Relaxed structures: TiMo2WTe8

Biaxial strain was applied to TiMo2WTe8 in the (010) plane. Positive strain is tensile. Indices refer to the conventional cell of the ordered crystal (Pmm2). On the hexagonal axes of the simpler crystal in which Ti and W aren't told apart, (010) is of the type {0001}. The atoms and the rest of the lattice relaxed, so that the only stress is the imposed one.

TiMo2WTe8 (Pmm2), -1.5% biaxial strain in the (010) plane, relaxed in rev-vdW-DF2 (VASP):
{"group": "Pmm2", "cell": {"a": 3.514, "b": 14.015, "c": 6.128}, "sites": [["Mo", "1a", 0, 0, 0.3333], ["Mo", "1c", 0.5, 0, 0.8342], ["Te", "2g", 0, 0.1295, 0.6663], ["Te", "2g", 0, 0.3731, 0.3322], ["Te", "2h", 0.5, 0.13, 0.1667], ["Te", "2h", 0.5, 0.3641, 0.8314], ["Ti", "1b", 0, 0.5, 0.6858], ["W", "1d", 0.5, 0.5, 0.1536]]}

TiMo2WTe8 (Pmm2), +1.5% biaxial strain in the (010) plane, relaxed in rev-vdW-DF2 (VASP):
{"group": "Pmm2", "cell": {"a": 3.621, "b": 13.664, "c": 6.314}, "sites": [["Mo", "1a", 0, 0, 0.3333], ["Mo", "1c", 0.5, 0, 0.8341], ["Te", "2g", 0, 0.1298, 0.6663], ["Te", "2g", 0, 0.3726, 0.3311], ["Te", "2h", 0.5, 0.1303, 0.1667], ["Te", "2h", 0.5, 0.3648, 0.8328], ["Ti", "1b", 0, 0.5, 0.6838], ["W", "1d", 0.5, 0.5, 0.155]]}

TiMo2WTe8 (Pmm2), +3% biaxial strain in the (010) plane, relaxed in rev-vdW-DF2 (VASP):
{"group": "Pmm2", "cell": {"a": 3.675, "b": 13.549, "c": 6.408}, "sites": [["Mo", "1a", 0, 0, 0.3338], ["Mo", "1c", 0.5, 0, 0.8345], ["Te", "2g", 0, 0.1296, 0.6668], ["Te", "2g", 0, 0.3725, 0.3297], ["Te", "2h", 0.5, 0.13, 0.1672], ["Te", "2h", 0.5, 0.3656, 0.8332], ["Ti", "1b", 0, 0.5, 0.6821], ["W", "1d", 0.5, 0.5, 0.1559]]}

TiMo2WTe8 (Pmm2), +3% biaxial strain in the (010) plane, other dimensions held, relaxed in rev-vdW-DF2 (VASP):
{"group": "Pmm2", "cell": {"a": 3.675, "b": 13.83, "c": 6.408}, "sites": [["Mo", "1a", 0, 0, 0.3337], ["Mo", "1c", 0.5, 0, 0.8342], ["Te", "2g", 0, 0.1273, 0.6667], ["Te", "2g", 0, 0.3747, 0.3296], ["Te", "2h", 0.5, 0.1276, 0.167], ["Te", "2h", 0.5, 0.3677, 0.8334], ["Ti", "1b", 0, 0.5, 0.6825], ["W", "1d", 0.5, 0.5, 0.156]]}
